Relaxed structures: La2MnSb4

Shear strain was applied to La2MnSb4 between [100] and [001]. The strain is the decrease of the right angle between them, in hundredths of a radian. Indices refer to the conventional cell of the ordered crystal (P-4m2). Only the atoms relaxed in the strained cells.

La2MnSb4 (P-4m2), spin-polarized, relaxed in PBEsol (VASP):
{"group": "P-4m2", "cell": {"a": 4.439, "c": 9.814}, "sites": [["La", "2g", 0, 0.5, 0.2433], ["Mn", "1b", 0.5, 0.5, 0], ["Sb", "1c", 0.5, 0.5, 0.5], ["Sb", "1d", 0, 0, 0.5], ["Sb", "2g", 0, 0.5, 0.8676]]}

La2MnSb4 (P-4m2), +1.8% shear strain between [100] and [001], spin-polarized, relaxed in PBEsol (VASP):
{"group": "Pm", "cell": {"a": 4.439, "b": 4.439, "c": 9.816, "beta": 91.03}, "sites": [["La", "1a", 0.4974, 0, 0.7568], ["La", "1b", 0.0021, 0.5, 0.2432], ["Mn", "1b", 0.5029, 0.5, 0], ["Sb", "1a", 0.4977, 0, 0.1325], ["Sb", "1a", 0.9954, 0, 0.5], ["Sb", "1b", 0.5058, 0.5, 0.5], ["Sb", "1b", 0.9987, 0.5, 0.8675]]}

La2MnSb4 (P-4m2), +3.6% shear strain between [100] and [001], spin-polarized, relaxed in PBEsol (VASP):
{"group": "Pm", "cell": {"a": 4.44, "b": 4.439, "c": 9.818, "beta": 92.06}, "sites": [["La", "1a", 0.4951, 0, 0.757], ["La", "1b", 0.0041, 0.5, 0.243], ["Mn", "1b", 0.5056, 0.5, 0], ["Sb", "1a", 0.4956, 0, 0.1324], ["Sb", "1a", 0.991, 0, 0.5001], ["Sb", "1b", 0.5111, 0.5, 0.4999], ["Sb", "1b", 0.9975, 0.5, 0.8676]]}

La2MnSb4 (P-4m2), +5.4% shear strain between [100] and [001], spin-polarized, relaxed in PBEsol (VASP):
{"group": "Pm", "cell": {"a": 4.441, "b": 4.439, "c": 9.82, "beta": 93.09}, "sites": [["La", "1a", 0.4933, 0, 0.7574], ["La", "1b", 0.0059, 0.5, 0.2426], ["Mn", "1b", 0.5084, 0.5, 0], ["Sb", "1a", 0.4936, 0, 0.1322], ["Sb", "1a", 0.9874, 0, 0.5], ["Sb", "1b", 0.5152, 0.5, 0.5], ["Sb", "1b", 0.9963, 0.5, 0.8677]]}
